Trigonal CaMgS2O8 from first principles

The starting structure is a calculated one from the Alexandria database (agm004877742).

We optimised the atoms and lattice with plane-wave HSE06 in VASP, keeping the symmetry. We then ran r2SCAN+D3(BJ) (VASP) on the result. For comparison we relaxed it with r2SCAN (VASP) and the machine-learned potential MACE-MPA-0.

Computing times, on virtual CPUs of a shared AMD EPYC server
Method | k-points | One run
HSE06 (VASP) | 4×4×3 | 11 min on 16 CPUs
r2SCAN (VASP) | 6×6×4 | 2.9 min on 1 CPU
r2SCAN+D3(BJ) (VASP) | 6×6×4 | 6.6 min on 1 CPU
MS-B86bl (VASP) | 6×6×4 | 3.1 min on 2 CPUs
DD-r2SCANH (VASP) | 3×3×2 | 4.1 min on 6 CPUs
HSE06+BSE (VASP) | 5×5×3 | 9.7 min on 16 CPUs
MACE-MPA-0 | n/a | under 1 s on 1 CPU
One run is the wall time to compute the 12-atom cell from scratch, at fixed geometry with those k-points, plus any analysis of its bands, orbitals and charges, which differs between methods. One run of DD-r2SCANH (VASP) leaves out the run for its permittivity. Semilocal runs correct the energies, forces and stresses of HSE06 (VASP) for a coarse k-mesh, and a single run's time leaves them out. The time of a method with +BSE in its name includes its semilocal bands and screening, but not the run whose gap it borrows.

The formation energy's elemental references include the S8 molecule. The HSE06 k-mesh is coarse, which can put its gap about 0.05 eV off.

The crystal is trigonal (P-3m1). Its primitive cell in extended XYZ format, in Å:
12
Lattice="5.0789 0 0 -2.5395 4.3985 0 0 0 6.6522" pbc="T T T"
O 0 2.932 0.057
O 2.539 1.466 6.595
O -1.199 3.625 1.986
O 3.738 0.774 4.667
O 0 1.548 1.986
O 2.539 2.851 4.667
O 1.199 3.625 1.986
O 1.341 0.774 4.667
Mg 0 0 3.326
S 0 2.932 1.51
S 2.539 1.466 5.143
Ca 0 0 0

Property | Method and value
Band gap (eV) | HSE06 gives 7.84, r2SCAN gives 6.60, r2SCAN+D3(BJ) gives 6.56
Formation energy (eV/atom) | HSE06 gives −2.213, r2SCAN gives −2.276, MACE-MPA-0 gives −2.207
Volume per atom (Å³) | HSE06 gives 12.38, r2SCAN gives 12.27, MACE-MPA-0 gives 12.88
Bulk modulus (GPa) | MACE-MPA-0 gives 69
Harmonic-mean electron mass (m_e) | r2SCAN gives 0.714
Shear modulus (GPa) | MACE-MPA-0 gives 30
Debye temperature from elasticity (K) | MACE-MPA-0 gives 465

In HSE06 the gap is direct; the valence edge is mainly O p. The hybrid DD-r2SCANH in the program VASP disagrees on the band gap, giving 10.34 eV. Excitons were added by the Bethe-Salpeter equation (HSE06+BSE, in VASP), on PBEsol bands moved rigidly to the gap of HSE06. In tests, such excitons' binding energies lay up to 35% above those of published calculations. The ions are held still. In a polar crystal their screening weakens the real binding, at times severalfold if it is well under 1 eV. The equation's k-mesh and limited bands can put its refractive index 5% off, or 10% near the absorption edge. HSE06's gap is often 1 to 3 eV too narrow in a wide-gap crystal, and about 1 eV in a thin film, which puts the excitons too low by as much, and an index up to 15% too high. In HSE06+BSE, the lowest direct exciton's binding energy is 1.18 eV, the lowest bright exciton's energy is 6.80 eV and the mean refractive index at 589 nm is 1.66. The binding energy counts from the smallest direct gap, and that exciton is dark or weak.

At 0 K, PBEsol in the program VASP finds it unstable, with imaginary vibration at the zone centre (down to 71i cm⁻¹).